Relaxed structures: Zr2Pt2Se7Te

In Zr2Pt2Se7Te, one Zr atom in 6 (site 1 of 2) was replaced by Sc or Ta. All runs used one cell of 36 atoms, in which the atoms and the lattice relaxed.

Zr2Pt2Se7Te (P3m1), relaxed in r2SCAN+D3(BJ) (VASP):
{"group": "P3m1", "cell": {"a": 3.79, "c": 23.082}, "sites": [["Pt", "1a", 0, 0, 0.0067], ["Pt", "1a", 0, 0, 0.2426], ["Se", "1b", "1/3", "2/3", 0.0611], ["Se", "1b", "1/3", "2/3", 0.3001], ["Se", "1b", "1/3", "2/3", 0.5607], ["Se", "1b", "1/3", "2/3", 0.8277], ["Se", "1c", "2/3", "1/3", 0.4248], ["Se", "1c", "2/3", "1/3", 0.6918], ["Se", "1c", "2/3", "1/3", 0.9515], ["Te", "1c", "2/3", "1/3", 0.1808], ["Zr", "1a", 0, 0, 0.4928], ["Zr", "1a", 0, 0, 0.7594]]}

Sc substituting for Zr (site 1 of 2) in Zr2Pt2Se7Te (P3m1), 1 in 6, relaxed in r2SCAN+D3(BJ) (VASP):
{"group": "P31m", "cell": {"a": 6.59, "c": 22.415}, "sites": [["Pt", "1a", 0, 0, 0.0049], ["Pt", "1a", 0, 0, 0.2392], ["Pt", "2b", "1/3", "2/3", 0.0049], ["Pt", "2b", "1/3", "2/3", 0.2392], ["Sc", "1a", 0, 0, 0.7645], ["Se", "3c", 0, 0.3333, 0.9482], ["Se", "3c", 0, 0.3334, 0.4236], ["Se", "3c", 0, 0.334, 0.6957], ["Se", "3c", 0, 0.664, 0.8338], ["Se", "3c", 0, 0.6666, 0.0603], ["Se", "3c", 0, 0.6667, 0.2979], ["Se", "3c", 0, 0.6667, 0.5627], ["Te", "3c", 0, 0.3333, 0.1762], ["Zr", "1a", 0, 0, 0.4937], ["Zr", "2b", "1/3", "2/3", 0.4938], ["Zr", "2b", "1/3", "2/3", 0.7632]]}

Sc substituting for Zr (site 1 of 2) in Zr2Pt2Se7Te (P3m1), 1 in 6, relaxed in rev-vdW-DF2 (VASP):
{"group": "P31m", "cell": {"a": 6.611, "c": 22.264}, "sites": [["Pt", "1a", 0, 0, 0.005], ["Pt", "1a", 0, 0, 0.2402], ["Pt", "2b", "1/3", "2/3", 0.0049], ["Pt", "2b", "1/3", "2/3", 0.2402], ["Sc", "1a", 0, 0, 0.7642], ["Se", "3c", 0, 0.3333, 0.947], ["Se", "3c", 0, 0.3334, 0.422], ["Se", "3c", 0, 0.3335, 0.6944], ["Se", "3c", 0, 0.664, 0.8345], ["Se", "3c", 0, 0.6667, 0.0616], ["Se", "3c", 0, 0.6667, 0.2998], ["Se", "3c", 0, 0.6667, 0.5634], ["Te", "3c", 0, 0.3333, 0.1755], ["Zr", "1a", 0, 0, 0.4933], ["Zr", "2b", "1/3", "2/3", 0.4934], ["Zr", "2b", "1/3", "2/3", 0.7627]]}

Ta substituting for Zr (site 1 of 2) in Zr2Pt2Se7Te (P3m1), 1 in 6, relaxed in r2SCAN+D3(BJ) (VASP):
{"group": "P31m", "cell": {"a": 6.515, "c": 23.334}, "sites": [["Pt", "1a", 0, 0, 0.0035], ["Pt", "1a", 0, 0, 0.2452], ["Pt", "2b", "1/3", "2/3", 0.0037], ["Pt", "2b", "1/3", "2/3", 0.2452], ["Se", "3c", 0, 0.322, 0.6914], ["Se", "3c", 0, 0.3333, 0.4269], ["Se", "3c", 0, 0.3337, 0.9485], ["Se", "3c", 0, 0.6666, 0.5624], ["Se", "3c", 0, 0.6667, 0.3025], ["Se", "3c", 0, 0.6669, 0.0583], ["Se", "3c", 0, 0.6776, 0.8254], ["Ta", "1a", 0, 0, 0.7585], ["Te", "3c", 0, 0.3334, 0.183], ["Zr", "1a", 0, 0, 0.4946], ["Zr", "2b", "1/3", "2/3", 0.4946], ["Zr", "2b", "1/3", "2/3", 0.7581]]}

Ta substituting for Zr (site 1 of 2) in Zr2Pt2Se7Te (P3m1), 1 in 6, relaxed in rev-vdW-DF2 (VASP):
{"group": "P31m", "cell": {"a": 6.546, "c": 22.796}, "sites": [["Pt", "1a", 0, 0, 0.0065], ["Pt", "1a", 0, 0, 0.2423], ["Pt", "2b", "1/3", "2/3", 0.0067], ["Pt", "2b", "1/3", "2/3", 0.2423], ["Se", "3c", 0, 0.3226, 0.6911], ["Se", "3c", 0, 0.3335, 0.4228], ["Se", "3c", 0, 0.3337, 0.9493], ["Se", "3c", 0, 0.6667, 0.3015], ["Se", "3c", 0, 0.6668, 0.5627], ["Se", "3c", 0, 0.6668, 0.0629], ["Se", "3c", 0, 0.6773, 0.8296], ["Ta", "1a", 0, 0, 0.76], ["Te", "3c", 0, 0.3334, 0.1781], ["Zr", "1a", 0, 0, 0.4929], ["Zr", "2b", "1/3", "2/3", 0.493], ["Zr", "2b", "1/3", "2/3", 0.76]]}
